Crystal record: BaTa2S6 (P-31m)

This crystal was modelled from BaTa2O6 (P-31m) by replacing O by S.

HSE06: hybrid DFT (our DFT code), gave the structure
r2SCAN: meta-GGA DFT (our DFT code), relaxed for itself
SevenNet-l3i5: machine-learned potential, relaxed for itself

Computing times, on virtual CPUs of a shared AMD EPYC server
Method | k-points | One run
HSE06 (our DFT code) | 5×5×4 | 59 s on 2 CPUs
r2SCAN (our DFT code) | 5×5×4 | 43 s on 1 CPU
v2-sregTM (VASP) | 5×5×4 | not given
TPSS (VASP) | 5×5×4 | not given
HSE12s (our DFT code) | 3×3×3 | 54 s on 1 CPU
SevenNet-l3i5 | n/a | under 1 s on 1 CPU
One run is the wall time to compute the 9-atom cell from scratch, at fixed geometry with those k-points, plus any analysis of its bands, orbitals and charges, which differs between methods. Semilocal runs correct the energies, forces and stresses of HSE12s (our DFT code) for a coarse k-mesh, and a single run's time leaves them out.

The formation energy's elemental references include the S8 molecule.

The crystal is trigonal (P-31m). Its primitive cell in JSON:
{"lattice_angstrom": [[0.0, -5.5414, 3.1993], [0.0, 5.5414, 3.1993], [-6.7403, 0.0, 0.0]], "species": ["S", "S", "S", "S", "S", "S", "Ba", "Ta", "Ta"], "fractional": [[0.4009, 0.0, 0.2843], [0.5991, 0.0, 0.7157], [0.0, 0.4009, 0.2843], [0.0, 0.5991, 0.7157], [0.5991, 0.5991, 0.2843], [0.4009, 0.4009, 0.7157], [0.0, 0.0, 0.0], [0.3333, 0.6667, 0.5], [0.6667, 0.3333, 0.5]]}

Ba has 6 S at 3.20 Å; Ta has 6 S at 2.43 Å.

Band gap (eV): HSE06 gives 2.36, r2SCAN gives 1.80
Formation energy (eV/atom): HSE06 gives −1.348, r2SCAN gives −1.429, SevenNet-l3i5 gives −1.241
Volume per atom (Å³): HSE06 gives 26.55, r2SCAN gives 26.57, SevenNet-l3i5 gives 26.65
Bulk modulus (GPa): SevenNet-l3i5 gives 37
Harmonic-mean hole mass (m_e): r2SCAN gives 0.68

LDA in our DFT code disagrees on the volume per atom, giving 24.31 Å³.

At 0 K, HSE06 finds it unstable, with imaginary vibration at the zone centre (down to 57i cm⁻¹).